Relaxed structures: Cd4ZnO5

Biaxial strain was applied to Cd4ZnO5 in the (0001) plane. Positive strain is tensile. Indices refer to the conventional cell of the ordered crystal (R-3m). The atoms and the rest of the lattice relaxed, so that the only stress is the imposed one.

Cd4ZnO5 (R-3m), -0.8% biaxial strain in the (0001) plane, relaxed in PBEsol (VASP):
{"group": "R-3m", "cell": {"a": 3.233, "c": 40.607}, "sites": [["Cd", "6c", 0, 0, 0.2012], ["Cd", "6c", 0, 0, 0.3965], ["O", "3b", 0, 0, 0.5], ["O", "6c", 0, 0, 0.0976], ["O", "6c", 0, 0, 0.3054], ["Zn", "3a", 0, 0, 0]]}

Cd4ZnO5 (R-3m), +0.8% biaxial strain in the (0001) plane, relaxed in PBEsol (VASP):
{"group": "R-3m", "cell": {"a": 3.286, "c": 39.935}, "sites": [["Cd", "6c", 0, 0, 0.2012], ["Cd", "6c", 0, 0, 0.3965], ["O", "3b", 0, 0, 0.5], ["O", "6c", 0, 0, 0.0976], ["O", "6c", 0, 0, 0.3053], ["Zn", "3a", 0, 0, 0]]}

Cd4ZnO5 (R-3m), +1.6% biaxial strain in the (0001) plane, relaxed in PBEsol (VASP):
{"group": "R-3m", "cell": {"a": 3.312, "c": 39.597}, "sites": [["Cd", "6c", 0, 0, 0.2012], ["Cd", "6c", 0, 0, 0.3965], ["O", "3b", 0, 0, 0.5], ["O", "6c", 0, 0, 0.0976], ["O", "6c", 0, 0, 0.3053], ["Zn", "3a", 0, 0, 0]]}

Cd4ZnO5 (R-3m), +1.6% biaxial strain in the (0001) plane, other dimensions held, relaxed in PBEsol (VASP):
{"group": "R-3m", "cell": {"a": 3.312, "c": 40.271}, "sites": [["Cd", "6c", 0, 0, 0.2011], ["Cd", "6c", 0, 0, 0.3966], ["O", "3b", 0, 0, 0.5], ["O", "6c", 0, 0, 0.0977], ["O", "6c", 0, 0, 0.3052], ["Zn", "3a", 0, 0, 0]]}
